Relaxed structures: Zr2Co2PSb

Films of Zr2Co2PSb with (11-20) faces were cut to different thicknesses. Each has the bulk's composition, and bare surfaces. Indices refer to the conventional cell of the ordered crystal (R3m). On the cubic axes of the simpler crystal in which Sb and P aren't told apart, (11-20) is of the type {110}. The in-plane lattice was held at the bulk's, and all atoms relaxed.

The (11-20) surface of Zr2Co2PSb (R3m), 4.2 Å film, relaxed in PBE (VASP):
12
Lattice="7.2629 0 0 -2.3944 6.8145 0 0 0 15.0851" pbc="T T F"
Sb 3.65 5.19 6.233
Zr 6.077 3.367 6.533
Zr 3.603 0.049 6.578
Co 3.498 2.587 6.674
P 1.34 1.568 6.805
Co -1.149 5.979 6.778
Co 0.048 2.571 8.307
P 0.143 4.975 8.28
Co 2.301 5.995 8.411
Zr 2.406 3.457 8.507
Zr 4.88 6.775 8.552
Sb 4.848 1.782 8.852

The (11-20) surface of Zr2Co2PSb (R3m), 6.3 Å film, relaxed in PBE (VASP):
18
Lattice="7.2629 0 0 -2.3944 6.8145 0 0 0 17.1702" pbc="T T F"
Sb 3.664 5.119 6.257
Zr -1.013 3.395 6.514
Zr 1.154 6.784 6.541
P 1.281 1.673 6.645
Co 3.515 2.522 6.593
Co -1.112 5.946 6.721
Zr 0.044 0.013 8.585
Sb 4.843 1.729 8.585
Co -0.022 2.663 8.585
Zr 2.357 3.437 8.585
P 0.025 5.126 8.585
Co 2.251 6.001 8.585
Co -1.112 5.946 10.449
P 1.281 1.673 10.525
Co 3.515 2.522 10.577
Zr 1.154 6.784 10.629
Zr -1.013 3.395 10.657
Sb 3.664 5.119 10.914

The (11-20) surface of Zr2Co2PSb (R3m), 8.3 Å film, relaxed in PBE (VASP):
24
Lattice="7.2629 0 0 -2.3944 6.8145 0 0 0 19.2553" pbc="T T F"
Sb 3.683 5.118 6.297
Zr -1.014 3.384 6.525
Zr 1.164 6.784 6.517
Co 3.5 2.518 6.589
P 1.287 1.655 6.662
Co -1.098 5.947 6.74
P 0.055 5.127 8.542
Co 2.302 5.964 8.531
Zr 0.078 0.048 8.588
Sb 4.826 1.714 8.579
Co 0.002 2.633 8.564
Zr 2.333 3.402 8.567
P 1.253 1.72 10.713
Co 3.499 2.557 10.725
Zr -1.119 3.455 10.667
Sb 3.629 5.122 10.676
Co -1.195 6.04 10.691
Zr 1.136 6.81 10.688
Co 0.099 2.54 12.515
P 0.09 5.063 12.594
Zr 2.362 3.377 12.738
Co 2.302 5.925 12.667
Zr -2.211 6.791 12.73
Sb 4.881 1.71 12.958
